Relaxed structures: AuAg12Sn3

One point defect at a time was put into AuAg12Sn3: Au-on-Ag antisite (site 1 of 7); Ag vacancy (site 2 of 7); Ag vacancy (site 4 of 7). The perfect cell has 32 atoms. Its lattice was held, and the atoms relaxed.

AuAg12Sn3 (Amm2), relaxed in r2SCAN:
{"group": "Amm2", "cell": {"a": 4.814, "b": 11.957, "c": 10.242}, "sites": [["Ag", "2a", 0, 0, 0.4162], ["Ag", "2a", 0, 0, 0.9142], ["Ag", "4d", 0, 0.1211, 0.6662], ["Ag", "4d", 0, 0.1263, 0.1678], ["Ag", "4e", 0.5, 0.121, 0.8297], ["Ag", "4e", 0.5, 0.1266, 0.3348], ["Ag", "4e", 0.5, 0.2458, 0.5856], ["Au", "2b", 0.5, 0, 0.5811], ["Sn", "2b", 0.5, 0, 0.089], ["Sn", "4d", 0, 0.2485, 0.4156]]}

AuAg12Sn3 (Amm2), relaxed in PBEsol:
{"group": "Amm2", "cell": {"a": 4.764, "b": 11.761, "c": 10.146}, "sites": [["Ag", "2a", 0, 0, 0.4167], ["Ag", "2a", 0, 0, 0.9136], ["Ag", "4d", 0, 0.1216, 0.6663], ["Ag", "4d", 0, 0.1256, 0.1688], ["Ag", "4e", 0.5, 0.1217, 0.8287], ["Ag", "4e", 0.5, 0.126, 0.3349], ["Ag", "4e", 0.5, 0.2464, 0.5858], ["Au", "2b", 0.5, 0, 0.5805], ["Sn", "2b", 0.5, 0, 0.0863], ["Sn", "4d", 0, 0.2492, 0.4169]]}

A neutral Au-on-Ag antisite (site 1 of 7) in AuAg12Sn3 (Amm2), 32-atom cell, relaxed in r2SCAN:
32
Lattice="4.8137 -5.9783 5.1211 -4.8137 5.9783 5.1211 -4.8137 -5.9783 -5.1211" pbc="T T T"
Ag -4.813 -5.976 -4.242
Ag -4.813 -4.53 -1.707
Ag -2.407 -3.057 -0.89
Au -2.407 -8.934 -0.838
Au -2.407 -5.983 -0.833
Sn -4.806 -3.006 0.847
Sn -0.008 -3.006 0.847
Sn -0.016 -8.947 0.853
Ag 0.003 -5.976 0.854
Ag -4.814 0.003 0.879
Ag -2.407 -7.47 1.714
Ag -2.407 -4.461 1.69
Ag -2.407 -1.457 1.744
Ag -7.221 1.441 1.743
Ag -7.221 -1.46 1.752
Ag -2.407 1.431 1.773
Ag 0.005 -7.484 3.398
Ag -4.805 -4.473 3.389
Ag -0.009 -4.473 3.389
Ag -4.812 -1.45 3.411
Ag -0.001 -1.45 3.411
Ag -4.814 1.448 3.414
Sn -2.407 -5.976 4.219
Sn 2.407 -5.959 4.224
Ag -2.407 -2.938 4.254
Au -2.407 -0.004 4.294
Ag -2.407 2.941 4.25
Sn 0.016 -2.968 5.974
Ag -0.003 0.002 5.975
Ag -2.407 -1.5 6.818
Ag -2.407 1.52 6.811
Ag -0.005 -1.505 8.519

A neutral Au-on-Ag antisite (site 1 of 7) in AuAg12Sn3 (Amm2), 32-atom cell, relaxed in PBEsol:
32
Lattice="4.764 -5.8803 5.0731 -4.764 5.8803 5.0731 -4.764 -5.8803 -5.0731" pbc="T T T"
Ag -4.763 -5.877 -4.196
Ag -4.764 -4.45 -1.689
Ag -2.382 -2.997 -0.879
Au -2.382 -8.788 -0.849
Au -2.382 -5.885 -0.819
Sn -0.009 -8.808 0.837
Ag 0.002 -5.879 0.843
Sn -4.759 -2.949 0.833
Sn -0.005 -2.949 0.833
Ag -4.765 0.004 0.878
Ag -2.382 -7.347 1.691
Ag -2.382 -4.395 1.672
Ag -7.146 -1.439 1.739
Ag -2.382 -1.437 1.738
Ag -7.146 1.429 1.737
Ag -2.382 1.423 1.757
Ag 0.004 -7.355 3.358
Ag -4.757 -4.408 3.352
Ag -0.007 -4.408 3.352
Ag -4.761 -1.431 3.38
Ag -0.003 -1.431 3.38
Ag -4.764 1.43 3.384
Sn -2.382 -5.88 4.202
Sn 2.382 -5.869 4.21
Ag -2.382 -2.898 4.208
Ag -2.382 2.898 4.207
Au -2.382 -0.004 4.258
Sn 0.009 -2.927 5.91
Ag -0.002 0.001 5.916
Ag -2.382 1.485 6.744
Ag -2.382 -1.471 6.752
Ag -0.004 -1.475 8.432

A neutral Ag vacancy (site 2 of 7) in AuAg12Sn3 (Amm2), 32-atom cell, relaxed in r2SCAN:
{"group": "Imm2", "cell": {"a": 9.627, "b": 11.957, "c": 10.242}, "sites": [["Ag", "2a", 0, 0, 0.5824], ["Ag", "2b", 0, 0.5, 0.0825], ["Ag", "2b", 0, 0.5, 0.5876], ["Ag", "4d", 0, 0.1204, 0.3305], ["Ag", "4d", 0, 0.125, 0.8328], ["Ag", "4d", 0, 0.3767, 0.3324], ["Ag", "4d", 0, 0.3782, 0.8348], ["Ag", "8e", 0.2475, 0.1201, 0.1693], ["Ag", "8e", 0.2487, 0.3738, 0.1654], ["Ag", "8e", 0.25, 0.246, 0.4142], ["Au", "4c", 0.2488, 0, 0.4169], ["Sn", "4c", 0.2445, 0, 0.916], ["Sn", "4d", 0, 0.246, 0.0856], ["Sn", "4d", 0, 0.2481, 0.5841]]}

A neutral Ag vacancy (site 2 of 7) in AuAg12Sn3 (Amm2), 32-atom cell, relaxed in PBEsol:
{"group": "Imm2", "cell": {"a": 9.528, "b": 11.761, "c": 10.146}, "sites": [["Ag", "2a", 0, 0, 0.0823], ["Ag", "2a", 0, 0, 0.5878], ["Ag", "2b", 0, 0.5, 0.5816], ["Ag", "4d", 0, 0.1222, 0.8351], ["Ag", "4d", 0, 0.1233, 0.3315], ["Ag", "4d", 0, 0.3752, 0.8304], ["Ag", "4d", 0, 0.3792, 0.3306], ["Ag", "8e", 0.2482, 0.3792, 0.1709], ["Ag", "8e", 0.2483, 0.1258, 0.1651], ["Ag", "8e", 0.2498, 0.2467, 0.914], ["Au", "4c", 0.2491, 0.5, 0.4183], ["Sn", "4c", 0.2438, 0.5, 0.9188], ["Sn", "4d", 0, 0.2511, 0.5825], ["Sn", "4d", 0, 0.2561, 0.0843]]}

A neutral Ag vacancy (site 4 of 7) in AuAg12Sn3 (Amm2), 32-atom cell, relaxed in r2SCAN:
31
Lattice="4.8137 -5.9783 5.1211 -4.8137 5.9783 5.1211 -4.8137 -5.9783 -5.1211" pbc="T T T"
Ag -4.798 -5.96 -4.246
Ag -4.782 -4.541 -1.728
Ag -2.407 -3.073 -0.92
Ag -2.407 -8.89 -0.846
Au -2.407 -5.965 -0.837
Sn 0.041 -8.991 0.876
Ag -4.806 -5.982 0.853
Ag -0.008 -5.982 0.853
Sn -4.816 -2.996 0.863
Sn 0.002 -2.996 0.863
Ag -4.829 0.018 0.876
Ag -2.407 -7.509 1.73
Ag -2.407 -4.461 1.687
Ag -2.407 -1.445 1.735
Ag -2.407 1.441 1.738
Ag -7.221 -1.341 1.76
Ag 0.012 -7.504 3.391
Ag -4.805 -4.472 3.402
Ag -0.009 -4.472 3.402
Ag -4.824 -1.444 3.422
Ag 0.01 -1.444 3.422
Ag -4.846 1.438 3.394
Sn 2.407 -5.984 4.186
Ag -2.407 -2.948 4.246
Sn -2.407 -5.972 4.253
Au -2.407 -0.002 4.292
Ag -2.407 2.926 4.26
Sn -0.041 -3.013 5.997
Ag -2.407 -1.542 6.798
Ag -2.407 1.538 6.829
Ag -0.012 -1.526 8.512

A neutral Ag vacancy (site 4 of 7) in AuAg12Sn3 (Amm2), 32-atom cell, relaxed in PBEsol:
31
Lattice="4.764 -5.8803 5.0731 -4.764 5.8803 5.0731 -4.764 -5.8803 -5.0731" pbc="T T T"
Ag -4.752 -5.868 -4.199
Ag -4.734 -4.462 -1.711
Ag -2.382 -3.019 -0.928
Ag -2.382 -8.757 -0.839
Au -2.382 -5.872 -0.818
Ag -4.758 -5.884 0.84
Ag -0.006 -5.884 0.84
Sn -4.763 -2.942 0.84
Sn -0.001 -2.942 0.84
Sn 0.048 -8.851 0.861
Ag -4.776 0.013 0.874
Ag -2.382 -7.373 1.711
Ag -2.382 -4.394 1.669
Ag -2.382 -1.427 1.727
Ag -2.382 1.43 1.734
Ag -7.146 -1.341 1.756
Ag 0.009 -7.369 3.351
Ag -4.755 -4.406 3.361
Ag -0.009 -4.406 3.361
Ag -4.773 -1.429 3.39
Ag 0.009 -1.429 3.39
Ag -4.794 1.418 3.363
Sn 2.382 -5.886 4.177
Ag -2.382 -2.897 4.194
Ag -2.382 2.889 4.215
Sn -2.382 -5.868 4.251
Au -2.382 0.003 4.259
Sn -0.048 -2.97 5.934
Ag -2.382 -1.501 6.731
Ag -2.382 1.506 6.764
Ag -0.009 -1.489 8.424
